Relaxed structures: MgLa4Co

In MgLa4Co, one Co atom in 4 was replaced by Fe, Ni or Ir. All runs used one cell of 24 atoms, in which the atoms and the lattice relaxed.

MgLa4Co (F-43m), relaxed in r2SCAN (VASP):
{"group": "F-43m", "cell": {"a": 14.181}, "sites": [["Co", "16e", 0.1399, 0.1399, 0.1399], ["La", "16e", 0.1568, 0.1568, 0.3432], ["La", "24f", 0, 0, 0.1877], ["La", "24g", 0.0591, 0.25, 0.75], ["Mg", "16e", 0.0774, 0.0774, 0.5774]]}

MgLa4Co (F-43m), relaxed in PBEsol (VASP):
{"group": "F-43m", "cell": {"a": 13.919}, "sites": [["Co", "16e", 0.1098, 0.1098, 0.8902], ["La", "16e", 0.0934, 0.0934, 0.0934], ["La", "24f", 0, 0, 0.3087], ["La", "24g", 0.0622, 0.25, 0.75], ["Mg", "16e", 0.1715, 0.1715, 0.3285]]}

Fe substituting for Co in MgLa4Co (F-43m), 1 in 4, relaxed in r2SCAN (VASP):
{"group": "R3m", "cell": {"a": 9.992, "c": 24.639}, "sites": [["Co", "9b", 0.1856, 0.3713, 0.7041], ["Fe", "3a", 0, 0, 0.8866], ["La", "3a", 0, 0, 0.0934], ["La", "9b", 0.0771, 0.5386, 0.2301], ["La", "9b", 0.085, 0.5425, 0.6357], ["La", "9b", 0.0865, 0.5433, 0.48], ["La", "9b", 0.2059, 0.4119, 0.1029], ["La", "9b", 0.2082, 0.4163, 0.354], ["Mg", "3a", 0, 0, 0.3274], ["Mg", "9b", 0.1032, 0.2065, 0.2241]]}

Fe substituting for Co in MgLa4Co (F-43m), 1 in 4, relaxed in PBEsol (VASP):
{"group": "R3m", "cell": {"a": 9.811, "c": 24.172}, "sites": [["Co", "9b", 0.1863, 0.3726, 0.7044], ["Fe", "3a", 0, 0, 0.8883], ["La", "3a", 0, 0, 0.0939], ["La", "9b", 0.076, 0.538, 0.2301], ["La", "9b", 0.0851, 0.5425, 0.6356], ["La", "9b", 0.0858, 0.5429, 0.4795], ["La", "9b", 0.2058, 0.4116, 0.1026], ["La", "9b", 0.208, 0.416, 0.3539], ["Mg", "3a", 0, 0, 0.3283], ["Mg", "9b", 0.1047, 0.2094, 0.2237]]}

Ni substituting for Co in MgLa4Co (F-43m), 1 in 4, relaxed in r2SCAN (VASP):
{"group": "R3m", "cell": {"a": 10.068, "c": 24.527}, "sites": [["Co", "9b", 0.0423, 0.5211, 0.6301], ["La", "3a", 0, 0, 0.9066], ["La", "9b", 0.0797, 0.5399, 0.2295], ["La", "9b", 0.0829, 0.5414, 0.9795], ["La", "9b", 0.2056, 0.4112, 0.8563], ["La", "9b", 0.2062, 0.4125, 0.1029], ["La", "9b", 0.2077, 0.4154, 0.6966], ["Mg", "3a", 0, 0, 0.6722], ["Mg", "9b", 0.2065, 0.1032, 0.7757], ["Ni", "3a", 0, 0, 0.1092]]}

Ni substituting for Co in MgLa4Co (F-43m), 1 in 4, relaxed in PBEsol (VASP):
{"group": "R3m", "cell": {"a": 9.874, "c": 24.099}, "sites": [["Co", "9b", 0.0423, 0.5211, 0.6309], ["La", "3a", 0, 0, 0.9071], ["La", "9b", 0.079, 0.5395, 0.2297], ["La", "9b", 0.0827, 0.5413, 0.9793], ["La", "9b", 0.2055, 0.4109, 0.8555], ["La", "9b", 0.2063, 0.4127, 0.1025], ["La", "9b", 0.2075, 0.4151, 0.6969], ["Mg", "3a", 0, 0, 0.6711], ["Mg", "9b", 0.2091, 0.1045, 0.7761], ["Ni", "3a", 0, 0, 0.1093]]}

Ir substituting for Co in MgLa4Co (F-43m), 1 in 4, relaxed in r2SCAN (VASP):
{"group": "R3m", "cell": {"a": 10.058, "c": 24.686}, "sites": [["Co", "9b", 0.1883, 0.3765, 0.7077], ["Ir", "3a", 0, 0, 0.8906], ["La", "3a", 0, 0, 0.0959], ["La", "9b", 0.0733, 0.5366, 0.2277], ["La", "9b", 0.0781, 0.5391, 0.4746], ["La", "9b", 0.0828, 0.5414, 0.6383], ["La", "9b", 0.2059, 0.4118, 0.1038], ["La", "9b", 0.208, 0.4161, 0.3518], ["Mg", "3a", 0, 0, 0.3278], ["Mg", "9b", 0.1034, 0.2068, 0.2246]]}

Ir substituting for Co in MgLa4Co (F-43m), 1 in 4, relaxed in PBEsol (VASP):
{"group": "R3m", "cell": {"a": 9.874, "c": 24.278}, "sites": [["Co", "9b", 0.1884, 0.3767, 0.7061], ["Ir", "3a", 0, 0, 0.8905], ["La", "3a", 0, 0, 0.0952], ["La", "9b", 0.073, 0.5365, 0.2287], ["La", "9b", 0.0783, 0.5391, 0.4754], ["La", "9b", 0.0811, 0.5405, 0.6385], ["La", "9b", 0.2064, 0.4127, 0.1037], ["La", "9b", 0.2081, 0.4162, 0.3521], ["Mg", "3a", 0, 0, 0.3288], ["Mg", "9b", 0.1047, 0.2095, 0.224]]}
